Relaxed structures: HfRhGe

In HfRhGe, every Ge atom was replaced by Si or Sn. Each began in the structure of HfRhGe, and the atoms and the lattice relaxed within its symmetry.

HfRhGe (P-62m), unstable to distortion according to a learned potential, relaxed in LAK (VASP):
{"group": "P-62m", "cell": {"a": 6.647, "c": 3.964}, "sites": [["Ge", "1b", 0, 0, 0.5], ["Ge", "2c", "1/3", "2/3", 0], ["Hf", "3g", 0, 0.5726, 0.5], ["Rh", "3f", 0, 0.2503, 0]]}

HfRhSi (P-62m), relaxed in PBE (GPAW):
{"group": "P-62m", "cell": {"a": 6.518, "c": 3.9}, "sites": [["Hf", "3g", 0, 0.5752, 0.5], ["Rh", "3f", 0, 0.2482, 0], ["Si", "1b", 0, 0, 0.5], ["Si", "2c", "1/3", "2/3", 0]]}

HfRhSi (P-62m), relaxed in LAK (VASP):
{"group": "P-62m", "cell": {"a": 6.508, "c": 3.925}, "sites": [["Hf", "3g", 0, 0.572, 0.5], ["Rh", "3f", 0, 0.2499, 0], ["Si", "1b", 0, 0, 0.5], ["Si", "2c", "1/3", "2/3", 0]]}

HfRhSn (P-62m), unstable to distortion according to a learned potential, relaxed in r2SCAN (VASP):
{"group": "P-62m", "cell": {"a": 6.806, "c": 4.229}, "sites": [["Hf", "3g", 0, 0.5508, 0.5], ["Rh", "3f", 0, 0.2471, 0], ["Sn", "1b", 0, 0, 0.5], ["Sn", "2c", "1/3", "2/3", 0]]}

HfRhSn (P-62m), unstable to distortion according to a learned potential, relaxed in PBEsol (VASP):
{"group": "P-62m", "cell": {"a": 6.762, "c": 4.198}, "sites": [["Hf", "3g", 0, 0.5542, 0.5], ["Rh", "3f", 0, 0.2456, 0], ["Sn", "1b", 0, 0, 0.5], ["Sn", "2c", "1/3", "2/3", 0]]}

HfRhSi (P-62m), held on the lattice of HfRhGe, relaxed in r2SCAN (VASP):
{"group": "P-62m", "cell": {"a": 6.569, "c": 3.914}, "sites": [["Hf", "3g", 0, 0.5732, 0.5], ["Rh", "3f", 0, 0.2491, 0], ["Si", "1b", 0, 0, 0.5], ["Si", "2c", "1/3", "2/3", 0]]}

HfRhSi (P-62m), held on the lattice of HfRhGe, relaxed in PBEsol (VASP):
{"group": "P-62m", "cell": {"a": 6.543, "c": 3.885}, "sites": [["Hf", "3g", 0, 0.5749, 0.5], ["Rh", "3f", 0, 0.2479, 0], ["Si", "1b", 0, 0, 0.5], ["Si", "2c", "1/3", "2/3", 0]]}
